Monoclinic MoRuNi from first principles

The starting structure is a calculated one from the Alexandria database (agm002113294).

How was it computed?
The geometry is from r2SCAN (our DFT code, 500 eV cutoff) under symmetry constraints. Single-point runs followed with the hybrid HSE06 (our DFT code). Values from PBEsol (our DFT code) and the machine-learned potential PET-OMat-S follow a separate relaxation.

Computing times, on virtual CPUs of a shared AMD EPYC server
Method | k-points | One run
r2SCAN (our DFT code) | 9×9×9 | 1.7 min on 1 CPU
r2SCAN (VASP) | 9×9×9 | not given
PBEsol (our DFT code) | 9×9×9 | 56 s on 1 CPU
r2SCAN+rVV10 (our DFT code) | 9×9×9 | 1.8 min on 2 CPUs
HSE06 (our DFT code) | 9×9×9 | 57 s on 8 CPUs
PET-OMat-S | n/a | under 1 s on 1 CPU
PBEsol+DMFT (w2dynamics) | 8×8×8 | not given
One run is the wall time to compute the 6-atom cell from scratch, at fixed geometry with those k-points, plus any analysis of its bands, orbitals and charges, which differs between methods. DMFT's k-points and times are for primitive cells, which can have fewer atoms, and one run covers its bands and all the iterations of its loop.

The properties listed below are for a state with no moment on Ni. HSE06 tends to make a metal's bands too wide and its moments too large, so a GGA is often nearer to measurement. The density of states is a broadened average over interpolated bands, and can be 20% or more from the value at the Fermi level itself.

What does the calculation predict?
Property | r2SCAN | HSE06 | PBEsol | PET-OMat-S
Formation energy (eV/atom) | −0.027 | n/a | −0.057 | −0.036
Volume per atom (Å³) | 13.18 | n/a | 13.00 | 13.41
Bulk modulus (GPa) | n/a | n/a | 286 | 249
Density of states at E_F (states/eV per atom) | 0.73 | 0.51 | 0.77 | n/a
Shear modulus (GPa) | n/a | n/a | 116 | 99
Debye temperature from elasticity (K) | n/a | n/a | 463 | 429
Highest phonon at Γ (cm⁻¹) | n/a | n/a | 262 | 238

It has no band gap in r2SCAN, and the states at the Fermi level are mainly Ni d, Mo d and Ru d. It has none in HSE06 either. Dynamical mean-field theory (PBEsol+DMFT in w2dynamics; U = 3.2 eV and J = 0.53 eV on Mo d; U = 8.5 eV and J = 0.93 eV on Ni d; U = 4.7 eV and J = 0.62 eV on Ru d) describes the paramagnet at 600 K. Such results depend on U and J. The paramagnet is a Fermi liquid. It has a mass enhancement of 1.3 and no large unscreened d moment.

What is known of its stability?
At 0 K, PBEsol finds no imaginary vibration at the zone centre.

Where are the atoms?
The crystal is monoclinic (P21/m). Its primitive cell in POSCAR format:
MoRuNi
1.0
4.6039 0 0.0067
0 4.2426 0
-2.2595 0 4.0457
Ni Mo Ru
2 2 2
Direct
0.4927 0.75 0.8473
0.5073 0.25 0.1527
0.1773 0.75 0.1826
0.8227 0.25 0.8174
0.8189 0.75 0.4891
0.1811 0.25 0.5109